Computed properties of ScZr3Al2 (P-4m2)

ScZr3Al2 was modelled from ScZr3Sn2 (P-4m2) by replacing Sn by Al.

How was it computed?
The geometry is from r2SCAN (our DFT code, 500 eV cutoff) under symmetry constraints. Values from PBEsol (our DFT code) follow a separate relaxation.

Computing times, on virtual CPUs of a shared AMD EPYC server
Method | k-points | One run
r2SCAN (our DFT code) | 9×9×5 | 47 s on 1 CPU
PBEsol (our DFT code) | 9×9×5 | 32 s on 1 CPU
revTPSS (VASP) | 9×9×5 | not given
MS0 (VASP) | 9×9×5 | not given
HSE06 (our DFT code) | 7×7×4 | 87 s on 2 CPUs
HSE03 (our DFT code) | 7×7×4 | 83 s on 2 CPUs
One run is the wall time to compute the 6-atom cell from scratch, at fixed geometry with those k-points, plus any analysis of its bands, orbitals and charges, which differs between methods.

The plasma energy is the unscreened one, from the bands' slopes on the Fermi surface, which was sampled on a fine grid of its own, and not on the k-mesh. It is not the plasmon's energy, which is shifted by transitions between bands. Among metals that have been measured, Drude fits to optical data mostly come within 10% of such values for simple and noble metals. They are up to about 40% lower for transition metals and their compounds, and lower still for strongly correlated ones. The mean over directions is a root mean square. The resistivity is only the part that phonons cause in a perfect, ordered crystal, by the Boltzmann equation with harmonic phonons and no thermal expansion. In tests, half of 74 compounds measured 1.1 to 2 times r2SCAN's value, or 1.2 to 2.1 times PBEsol's, in part from their defects. A quarter measured more, carbides often several times as much, and a few about a third less than was computed. With a mean free path under about 3 nm a real metal's resistivity begins to saturate. That is left out, and may be why PBEsol puts titanium's and vanadium's about 25% high. Vanadium's is 60% high in r2SCAN, which makes its coupling too strong. The mean over directions is the inverse of the mean conductivity, and is near a polycrystal's value.

Where are the atoms?
{"space_group": "P-4m2 (No. 115)", "abc_angstrom": [4.093, 4.093, 7.685], "angles": [90, 90, 90], "sites": [["Sc", "1a", 0, 0, 0], ["Zr", "1b", 0.5, 0.5, 0], ["Zr", "2g", 0, 0.5, 0.3489], ["Al", "2g", 0.5, 0, 0.2765]]}

What does the calculation predict?
Property | r2SCAN | PBEsol
Formation energy (eV/atom) | −0.258 | −0.210
Volume per atom (Å³) | 21.45 | 20.81
Resistivity from phonons at 300 K (mean over directions), in μΩ cm | 56.5 | 69.5
Drude plasma energy (mean over directions), in eV | 2.98 | 2.93

It has no band gap in r2SCAN, and the states at the Fermi level are mainly Zr d. It has none in HSE06 or HSE03 either.

What is known of its stability?
At 0 K, r2SCAN finds no imaginary vibration in a supercell of 108 atoms.